AuFeFBr3 (P1)

This crystal was derived from AgFeClBr3 (P1) by replacing Ag by Au, then replacing Cl by F.

How was it computed?
We optimised the atoms and lattice with plane-wave HSE06+D3 in VASP. We then ran the hybrid r2SCANh (VASP) on the result. For comparison we relaxed it with r2SCAN+D3(BJ) (VASP).

Computing times, on virtual CPUs of a shared AMD EPYC server
Method | k-points | One run
HSE06+D3 (VASP) | 2×2×2 | 11 min on 16 CPUs
r2SCAN+D3(BJ) (VASP) | 4×4×3 | 8.5 min on 16 CPUs
r2SCANh (VASP) | 2×2×2 | 4.6 min on 16 CPUs
One run is the wall time to compute the 12-atom cell from scratch, at fixed geometry with those k-points, plus any analysis of its bands, orbitals and charges, which differs between methods. Semilocal runs correct the energies, forces and stresses of HSE06+D3 (VASP) for a coarse k-mesh, and a single run's time leaves them out.

The cell's proportions changed by 23% as it relaxed. The r2SCANh k-mesh misses a band edge, which was reached by a step of 0.49 eV along the r2SCAN+D3(BJ) bands. The formation energy's elemental references include the Br2 molecule. HSE06+D3 (VASP): In tests on layered crystals, this functional mostly had a layer's own lattice within 1%, but put the layers 2 to 3% too far apart. r2SCANh is a global hybrid on r2SCAN. The HSE06+D3 k-mesh is coarse, which can put its gap about 0.1 eV off. Bulk AuFeFBr3 was computed with one antiparallel order, which can lower its symmetry. At its relaxed geometry under rev-vdW-DF2, the parallel order ends about 20 meV per magnetic atom higher, and no other order was tried.

Where are the atoms?
The crystal is triclinic (P1). Its 12-atom cell in POSCAR format:
AuFeFBr3
1.0
-2.7585 -3.4243 -5.5856
-2.8253 -3.2576 5.3912
-5.1326 6.149 0.0258
F Fe Br Au
2 2 6 2
Direct
0.2593 0.5957 0.2929
0.7594 0.0956 0.7929
0.001 0.5123 0.262
0.501 0.0123 0.762
0.8698 0.5999 0.9936
0.3926 0.671 0.753
0.3728 0.2008 0.976
0.3698 0.0999 0.4936
0.8927 0.1711 0.253
0.8727 0.7008 0.476
0.114 0.9074 0.989
0.614 0.4074 0.489

What does the calculation predict?
Property | HSE06+D3 | r2SCAN+D3(BJ) | r2SCANh
Band gap (eV) | 2.21 | 0.79 | 1.87
Formation energy (eV/atom) | n/a | −0.931 | n/a
Volume per atom (Å³) | 31.38 | 27.58 | n/a

In HSE06+D3 the gap is direct; the valence edge is mainly Br p and Au d; the conduction edge is mainly Fe d. PBEsol+DMFT in the program w2dynamics has no result, as it moved more charge than its fixed density allows.